Relaxed structures: KScSe2

Films of KScSe2 with (11-20) faces were cut to different thicknesses. Each has the bulk's composition, and bare surfaces. Indices refer to the conventional cell of the ordered crystal (R3m). The in-plane lattice was held at the bulk's, and all atoms relaxed.

KScSe2 (R3m), relaxed in HSE06:
{"group": "R3m", "cell": {"a": 3.978, "c": 23.045}, "sites": [["K", "3a", 0, 0, 0.0001], ["Sc", "3a", 0, 0, 0.1687], ["Se", "3a", 0, 0, 0.5665], ["Se", "3a", 0, 0, 0.7706]]}

KScSe2 (R3m), relaxed in PBEsol:
{"group": "R3m", "cell": {"a": 3.93, "c": 22.793}, "sites": [["K", "3a", 0, 0, 0], ["Sc", "3a", 0, 0, 0.1688], ["Se", "3a", 0, 0, 0.5671], ["Se", "3a", 0, 0, 0.77]]}

The (11-20) surface of KScSe2 (R3m), 5.9 Å film, relaxed in HSE06:
12
Lattice="8.0166 -0.0028 0 -1.9717 6.6022 0 0 0 16.9302" pbc="T T F"
K -0.93 3.575 6
Se 3.976 4.527 6.371
Se 0.648 6.348 6.389
Sc 3.289 2.146 6.852
Se 5.234 1.442 8.465
Se 1.327 2.891 8.465
Sc 2.304 5.46 8.465
K 6.081 6.398 8.465
Sc 3.289 2.146 10.079
Se 0.648 6.348 10.541
Se 3.976 4.527 10.559
K -0.93 3.575 10.93

The (11-20) surface of KScSe2 (R3m), 5.9 Å film, relaxed in PBEsol:
12
Lattice="7.9294 -0.0001 0 -1.948 6.5228 0 0 0 16.9302" pbc="T T F"
K -0.923 3.499 6.062
Se 3.939 4.508 6.402
Se 0.642 6.256 6.409
Sc 3.251 2.128 6.859
Se 5.191 1.45 8.465
Se 1.302 2.849 8.465
Sc 2.284 5.402 8.465
K 6.02 6.322 8.465
Sc 3.251 2.128 10.071
Se 3.939 4.508 10.528
Se 0.642 6.256 10.521
K -0.923 3.499 10.869

The (11-20) surface of KScSe2 (R3m), 5.9 Å film, relaxed in r2SCAN:
12
Lattice="8.0012 -0.0077 0 -1.9719 6.6028 0 0 0 16.9302" pbc="T T F"
K -0.922 3.546 6.02
Se 3.976 4.538 6.378
Se 0.633 6.349 6.389
Sc 3.28 2.152 6.849
Se 5.229 1.451 8.465
Se 1.318 2.889 8.465
Sc 2.291 5.466 8.465
K 6.058 6.387 8.465
Sc 3.28 2.152 10.081
Se 0.633 6.349 10.541
Se 3.976 4.538 10.552
K -0.922 3.546 10.911

The (11-20) surface of KScSe2 (R3m), 9.8 Å film, relaxed in HSE06:
20
Lattice="8.0166 -0.0028 0 -1.9717 6.6022 0 0 0 20.8604" pbc="T T F"
K -0.856 3.583 5.921
Se 0.672 6.381 6.311
Se 4.033 4.532 6.357
Sc 3.322 2.159 6.929
K 6.051 6.485 8.25
Sc 2.299 5.461 8.321
Se 1.398 2.873 8.479
Se 5.153 1.444 8.551
Sc 3.248 2.159 10.43
K 6.937 3.377 10.43
Se 3.987 4.773 10.43
Se 0.562 6.158 10.43
Se 5.153 1.444 12.309
Se 1.398 2.873 12.381
Sc 2.299 5.461 12.54
K 6.051 6.485 12.611
Sc 3.322 2.159 13.931
Se 4.033 4.532 14.503
Se 0.672 6.381 14.549
K -0.856 3.583 14.94

The (11-20) surface of KScSe2 (R3m), 9.8 Å film, relaxed in PBEsol:
20
Lattice="7.9294 -0.0001 0 -1.948 6.5228 0 0 0 20.8604" pbc="T T F"
K -0.851 3.495 6.025
Se 3.995 4.504 6.408
Se 0.655 6.29 6.355
Sc 3.283 2.137 6.958
Sc 2.275 5.401 8.342
K 5.991 6.409 8.286
Se 1.376 2.833 8.511
Se 5.111 1.443 8.574
Sc 3.216 2.144 10.43
K 6.865 3.347 10.43
Se 3.96 4.742 10.43
Se 0.552 6.081 10.43
Se 5.111 1.443 12.286
Se 1.376 2.833 12.35
Sc 2.275 5.401 12.518
K 5.991 6.409 12.574
Sc 3.283 2.137 13.903
Se 3.995 4.504 14.452
Se 0.655 6.29 14.506
K -0.851 3.495 14.836

The (11-20) surface of KScSe2 (R3m), 9.8 Å film, relaxed in r2SCAN:
20
Lattice="8.0012 -0.0077 0 -1.9719 6.6028 0 0 0 20.8604" pbc="T T F"
K -0.854 3.545 5.954
Se 0.653 6.379 6.312
Se 4.029 4.54 6.362
Sc 3.311 2.161 6.923
Sc 2.29 5.464 8.312
K 6.034 6.477 8.264
Se 5.15 1.452 8.543
Se 1.391 2.871 8.48
Sc 3.243 2.164 10.43
K 6.926 3.377 10.43
Se 3.985 4.781 10.43
Se 0.552 6.163 10.43
Se 5.15 1.452 12.318
Se 1.391 2.871 12.38
Sc 2.29 5.464 12.548
K 6.034 6.477 12.597
Sc 3.311 2.161 13.937
Se 4.029 4.54 14.498
Se 0.653 6.379 14.548
K -0.854 3.545 14.906

The (11-20) surface of KScSe2 (R3m), 13.8 Å film, relaxed in HSE06:
28
Lattice="8.0166 -0.0028 0 -1.9717 6.6022 0 0 0 24.7906" pbc="T T F"
K -0.811 3.589 5.888
Se 4.066 4.528 6.336
Se 0.713 6.398 6.269
Sc 3.355 2.164 6.948
K 6.067 6.498 8.159
Sc 2.32 5.462 8.27
Se 1.411 2.884 8.46
Se 5.174 1.433 8.568
K 6.957 3.349 10.405
Se 4.005 4.784 10.394
Se 0.541 6.159 10.363
Sc 3.25 2.167 10.499
Se 5.022 1.5 12.395
Se 1.471 2.845 12.395
Sc 2.259 5.473 12.395
K 5.995 6.57 12.395
Sc 3.25 2.167 14.292
K 6.957 3.349 14.385
Se 4.005 4.784 14.396
Se 0.541 6.159 14.428
Se 5.174 1.433 16.222
Se 1.411 2.884 16.331
Sc 2.32 5.462 16.521
K 6.067 6.498 16.632
Sc 3.355 2.164 17.843
Se 4.066 4.528 18.455
Se 0.713 6.398 18.522
K -0.811 3.589 18.902

The (11-20) surface of KScSe2 (R3m), 13.8 Å film, relaxed in PBEsol:
28
Lattice="7.9294 -0.0001 0 -1.948 6.5228 0 0 0 24.7906" pbc="T T F"
K -0.811 3.497 6.019
Se 0.692 6.304 6.338
Se 4.023 4.497 6.409
Sc 3.314 2.139 7
K 6.004 6.418 8.222
Sc 2.294 5.4 8.316
Se 1.388 2.841 8.519
Se 5.131 1.431 8.613
K 6.885 3.318 10.437
Se 3.98 4.746 10.417
Se 0.531 6.085 10.385
Sc 3.218 2.151 10.52
Se 4.989 1.493 12.395
Se 1.447 2.815 12.395
Sc 2.238 5.416 12.395
K 5.94 6.5 12.395
Sc 3.218 2.151 14.27
K 6.885 3.318 14.354
Se 3.98 4.746 14.373
Se 0.531 6.085 14.405
Se 5.131 1.431 16.177
Se 1.388 2.841 16.272
Sc 2.294 5.4 16.475
K 6.004 6.418 16.568
Sc 3.314 2.139 17.79
Se 4.023 4.497 18.382
Se 0.692 6.304 18.452
K -0.811 3.497 18.771

The (11-20) surface of KScSe2 (R3m), 13.8 Å film, relaxed in r2SCAN:
28
Lattice="8.0012 -0.0077 0 -1.9719 6.6028 0 0 0 24.7906" pbc="T T F"
K -0.815 3.546 5.923
Se 4.057 4.534 6.338
Se 0.69 6.393 6.271
Sc 3.341 2.163 6.94
K 6.05 6.486 8.177
Sc 2.31 5.464 8.258
Se 1.402 2.881 8.46
Se 5.172 1.441 8.554
K 6.945 3.348 10.411
Se 4.005 4.79 10.393
Se 0.533 6.163 10.364
Sc 3.246 2.171 10.498
Se 5.023 1.505 12.395
Se 1.466 2.846 12.395
Sc 2.255 5.477 12.395
K 5.983 6.57 12.395
Sc 3.246 2.171 14.293
K 6.945 3.348 14.38
Se 4.005 4.79 14.398
Se 0.533 6.163 14.426
Se 5.172 1.441 16.236
Se 1.402 2.881 16.33
Sc 2.31 5.464 16.533
K 6.05 6.486 16.614
Sc 3.341 2.163 17.851
Se 4.057 4.534 18.453
Se 0.69 6.393 18.52
K -0.815 3.546 18.868

The (11-20) surface of KScSe2 (R3m), 17.7 Å film, relaxed in HSE06:
36
Lattice="8.0166 -0.0028 0 -1.9717 6.6022 0 0 0 28.7208" pbc="T T F"
K -0.789 3.589 5.867
Se 0.735 6.403 6.242
Se 4.084 4.527 6.313
Sc 3.374 2.165 6.936
K -1.933 6.506 8.119
Sc 2.337 5.463 8.239
Se 1.427 2.887 8.441
Se 5.192 1.433 8.555
Se 0.555 6.164 10.327
K 6.973 3.348 10.389
Se 4.019 4.783 10.367
Sc 3.265 2.17 10.501
Sc 2.266 5.477 12.346
K 5.998 6.581 12.307
Se 5.024 1.502 12.403
Se 1.486 2.851 12.385
Sc 3.246 2.177 14.36
K 6.966 3.308 14.36
Se 4.018 4.809 14.36
Se 0.512 6.153 14.36
Se 5.024 1.502 16.318
Se 1.486 2.851 16.336
Sc 2.266 5.477 16.375
K 5.998 6.581 16.414
Sc 3.265 2.17 18.22
K 6.973 3.348 18.332
Se 4.019 4.783 18.354
Se 0.555 6.164 18.393
Se 5.192 1.433 20.166
Se 1.427 2.887 20.28
Sc 2.337 5.463 20.482
K -1.933 6.506 20.602
Sc 3.374 2.165 21.785
Se 4.084 4.527 22.408
Se 0.735 6.403 22.479
K -0.789 3.589 22.854

The (11-20) surface of KScSe2 (R3m), 17.7 Å film, relaxed in PBEsol:
36
Lattice="7.9294 -0.0001 0 -1.948 6.5228 0 0 0 28.7208" pbc="T T F"
K -0.788 3.498 6.019
Se 0.714 6.308 6.335
Se 4.043 4.495 6.411
Sc 3.334 2.139 7.014
K -1.909 6.422 8.206
Sc 2.311 5.399 8.309
Se 1.404 2.843 8.524
Se 5.148 1.428 8.625
K 6.899 3.315 10.445
Se 3.992 4.742 10.414
Se 0.542 6.087 10.374
Sc 3.231 2.151 10.547
K 5.94 6.509 12.333
Se 4.988 1.494 12.426
Se 1.459 2.819 12.409
Sc 2.244 5.418 12.369
Sc 3.213 2.159 14.36
K 6.895 3.277 14.36
Se 3.992 4.763 14.36
Se 0.499 6.082 14.36
Se 4.988 1.494 16.295
Se 1.459 2.819 16.311
Sc 2.244 5.418 16.351
K 5.94 6.509 16.388
Sc 3.231 2.151 18.173
K 6.899 3.315 18.275
Se 3.992 4.742 18.306
Se 0.542 6.087 18.347
Se 5.148 1.428 20.095
Se 1.404 2.843 20.197
Sc 2.311 5.399 20.412
K -1.909 6.422 20.514
Sc 3.334 2.139 21.707
Se 4.043 4.495 22.31
Se 0.714 6.308 22.386
K -0.788 3.498 22.702

The (11-20) surface of KScSe2 (R3m), 17.7 Å film, relaxed in r2SCAN:
36
Lattice="8.0012 -0.0077 0 -1.9719 6.6028 0 0 0 28.7208" pbc="T T F"
K -0.795 3.547 5.898
Se 0.71 6.397 6.243
Se 4.075 4.531 6.314
Sc 3.36 2.163 6.928
K -1.936 6.497 8.138
Sc 2.326 5.464 8.226
Se 1.417 2.882 8.44
Se 5.189 1.438 8.54
Se 0.546 6.166 10.329
K 6.96 3.345 10.394
Se 4.018 4.788 10.365
Sc 3.259 2.172 10.5
Sc 2.262 5.479 12.343
K 5.985 6.58 12.31
Se 5.024 1.506 12.4
Se 1.479 2.852 12.384
Sc 3.242 2.179 14.36
K 6.956 3.308 14.36
Se 4.019 4.812 14.36
Se 0.505 6.156 14.36
Se 5.024 1.506 16.32
Se 1.479 2.852 16.337
Sc 2.262 5.479 16.378
K 5.985 6.58 16.411
Sc 3.259 2.172 18.22
K 6.96 3.345 18.326
Se 4.018 4.788 18.356
Se 0.546 6.166 18.392
Se 5.189 1.438 20.181
Se 1.417 2.882 20.28
Sc 2.326 5.464 20.495
K -1.936 6.497 20.583
Sc 3.36 2.163 21.793
Se 4.075 4.531 22.407
Se 0.71 6.397 22.478
K -0.795 3.547 22.823
